Relaxed structures: Mo2ReS3Se3

Biaxial strain was applied to a sheet of Mo2ReS3Se3 in its plane. Positive strain is tensile. Only the atoms relaxed in the strained cells.

A sheet of Mo2ReS3Se3, relaxed in r2SCAN (VASP):
9
Lattice="8.632 -0.0303 0 -0.6267 3.2596 0 0 0 16.4345" pbc="T T F"
Se 0.578 1.801 6.561
Se 3.746 0.72 6.651
S 6.131 2.869 6.803
Re 5.627 1.082 8.286
Mo 2.411 2.154 8.261
Mo 7.992 3.227 8.254
S 0.578 1.801 9.751
S 6.16 2.875 9.762
Se 3.718 0.715 9.896

A sheet of Mo2ReS3Se3, relaxed in PBEsol (VASP):
9
Lattice="8.5042 -0.0121 0 -0.6109 3.1771 0 0 0 16.4345" pbc="T T F"
Se 0.57 1.757 6.524
Se 3.688 0.709 6.64
S 6.063 2.813 6.768
Re 5.564 1.07 8.286
Mo 2.342 2.098 8.264
Mo 7.885 3.163 8.257
S 0.563 1.755 9.788
S 6.091 2.818 9.792
Se 3.665 0.705 9.906

A sheet of Mo2ReS3Se3, -1.5% biaxial strain in its plane, relaxed in r2SCAN (VASP):
9
Lattice="8.504 -0.0301 0 -0.6175 3.2117 0 0 0 16.4345" pbc="T T F"
Se 0.568 1.775 6.533
Se 3.688 0.709 6.633
S 6.046 2.828 6.783
Re 5.547 1.067 8.287
Mo 2.361 2.119 8.261
Mo 7.88 3.18 8.255
S 0.567 1.774 9.779
S 6.076 2.833 9.782
Se 3.659 0.704 9.914

A sheet of Mo2ReS3Se3, -1.5% biaxial strain in its plane, relaxed in PBEsol (VASP):
9
Lattice="8.3774 -0.012 0 -0.6018 3.1298 0 0 0 16.4345" pbc="T T F"
Se 0.569 1.732 6.487
Se 3.623 0.697 6.603
S 5.977 2.772 6.738
Mo 0.004 0.001 8.26
Re 5.464 1.051 8.288
Mo 2.308 2.067 8.264
S 0.56 1.73 9.824
S 6.004 2.777 9.822
Se 3.601 0.692 9.94

A sheet of Mo2ReS3Se3, -0.75% biaxial strain in its plane, relaxed in r2SCAN (VASP):
9
Lattice="8.5687 -0.0303 0 -0.6222 3.2362 0 0 0 16.4345" pbc="T T F"
Se 0.573 1.788 6.548
Se 3.717 0.715 6.643
S 6.089 2.849 6.795
Re 5.588 1.074 8.287
Mo 2.386 2.137 8.261
Mo 7.937 3.204 8.254
S 0.572 1.788 9.763
S 6.119 2.854 9.771
Se 3.688 0.709 9.904

A sheet of Mo2ReS3Se3, -0.75% biaxial strain in its plane, relaxed in PBEsol (VASP):
9
Lattice="8.4412 -0.0121 0 -0.6064 3.1536 0 0 0 16.4345" pbc="T T F"
Se 0.568 1.744 6.504
Se 3.656 0.703 6.624
S 6.022 2.793 6.754
Re 5.517 1.061 8.287
Mo 2.322 2.081 8.264
Mo 7.833 3.141 8.258
S 0.56 1.743 9.807
S 6.049 2.798 9.807
Se 3.633 0.699 9.921

A sheet of Mo2ReS3Se3, +0.75% biaxial strain in its plane, relaxed in r2SCAN (VASP):
9
Lattice="8.6982 -0.0308 0 -0.6316 3.2851 0 0 0 16.4345" pbc="T T F"
Se 0.582 1.815 6.571
Se 3.775 0.726 6.662
S 6.177 2.891 6.811
Re 5.671 1.09 8.285
Mo 2.43 2.171 8.261
Mo 8.052 3.251 8.254
S 0.582 1.815 9.742
S 6.206 2.896 9.753
Se 3.748 0.721 9.887

A sheet of Mo2ReS3Se3, +0.75% biaxial strain in its plane, relaxed in PBEsol (VASP):
9
Lattice="8.5688 -0.0122 0 -0.6155 3.2013 0 0 0 16.4345" pbc="T T F"
Se 0.573 1.77 6.543
Se 3.719 0.715 6.653
S 6.105 2.834 6.783
Re 5.606 1.078 8.285
Mo 2.365 2.115 8.263
Mo 7.941 3.187 8.256
S 0.568 1.769 9.771
S 6.133 2.839 9.778
Se 3.695 0.71 9.894

A sheet of Mo2ReS3Se3, +1.5% biaxial strain in its plane, relaxed in r2SCAN (VASP):
9
Lattice="8.763 -0.031 0 -0.6363 3.3095 0 0 0 16.4345" pbc="T T F"
Se 0.586 1.829 6.581
Se 3.805 0.732 6.67
S 6.222 2.912 6.819
Re 5.713 1.098 8.285
Mo 2.451 2.187 8.261
Mo 8.109 3.275 8.254
S 0.587 1.829 9.732
S 6.25 2.918 9.745
Se 3.778 0.726 9.878

A sheet of Mo2ReS3Se3, +1.5% biaxial strain in its plane, relaxed in PBEsol (VASP):
9
Lattice="8.6326 -0.0123 0 -0.6201 3.2251 0 0 0 16.4345" pbc="T T F"
Se 0.578 1.783 6.558
Se 3.748 0.721 6.663
S 6.147 2.854 6.796
Re 5.645 1.085 8.285
Mo 2.39 2.132 8.263
Mo 7.997 3.21 8.256
S 0.574 1.783 9.756
S 6.174 2.859 9.765
Se 3.724 0.716 9.885
